HfNbCPb (P-3m1)

This crystal was derived from HfNbCSn (P-3m1) by replacing Sn by Pb.

VASP relaxed the cell in r2SCAN, with PBE PAW potentials (C, Nb_sv, Hf_pv, Pb_d), a 520 eV cutoff, Gaussian smearing of 0.1 eV. A copy was also relaxed with PBEsol (GPAW), the machine-learned potential PET-OMAD-S and SOGGA (VASP).

Computing times, on virtual CPUs of a shared Intel Xeon server
Method | k-points | One run
r2SCAN (VASP) | 14×14×3 | not given
PBEsol (GPAW) | 14×14×3 | 3.7 min on 2 CPUs
SOGGA (VASP) | 14×14×3 | not given
PET-OMAD-S | n/a | under 1 s on 1 CPU
PBEsol+DMFT (w2dynamics) | 12×12×2 | not given
One run is the wall time to compute the 8-atom cell from scratch, at fixed geometry with those k-points, plus any analysis of its bands, orbitals and charges, which differs between methods. DMFT's k-points and times are for primitive cells, which can have fewer atoms, and one run covers its bands and all the iterations of its loop.

The formation energy's elemental references include diamond-cubic C. SOGGA is a GGA for solids, which keeps the gradient expansion to second order. The density of states is a broadened average over interpolated bands, and can be 20% or more from the value at the Fermi level itself.

data_HfNbCPb
_symmetry_space_group_name_H-M 'P-3m1'
_symmetry_Int_Tables_number 164
_cell_length_a 3.36
_cell_length_b 3.36
_cell_length_c 14.133
_cell_angle_alpha 90
_cell_angle_beta 90
_cell_angle_gamma 120
loop_
_atom_site_label
_atom_site_fract_x
_atom_site_fract_y
_atom_site_fract_z
C1 0 0 0
C2 0 0 0.5
Nb1 0.3333 0.6667 0.4254
Pb1 0.6667 0.3333 0.258
Hf1 0.3333 0.6667 0.0847

Property | Method and value
Formation energy (eV/atom) | r2SCAN gives −0.582, PBEsol gives −0.548, PET-OMAD-S gives −0.535, SOGGA gives −0.553
Volume per atom (Å³) | r2SCAN gives 17.28, PBEsol gives 16.80, PET-OMAD-S gives 16.88, SOGGA gives 16.64
Bulk modulus (GPa) | PET-OMAD-S gives 131
Density of states at E_F (states/eV per atom) | r2SCAN gives 0.39, PBEsol gives 0.41, SOGGA gives 0.40

It has no band gap in r2SCAN, and the states at the Fermi level are mainly Nb d and Hf d. Dynamical mean-field theory (PBEsol+DMFT in w2dynamics; U = 3 eV and J = 0.48 eV on Nb d) describes the paramagnet at 600 K. Such results depend on U and J. The paramagnet is a Fermi liquid. It has a mass enhancement of 1.0 and no large unscreened d moment.

At 0 K, PET-OMAD-S finds no imaginary vibration in a supercell of 32 atoms.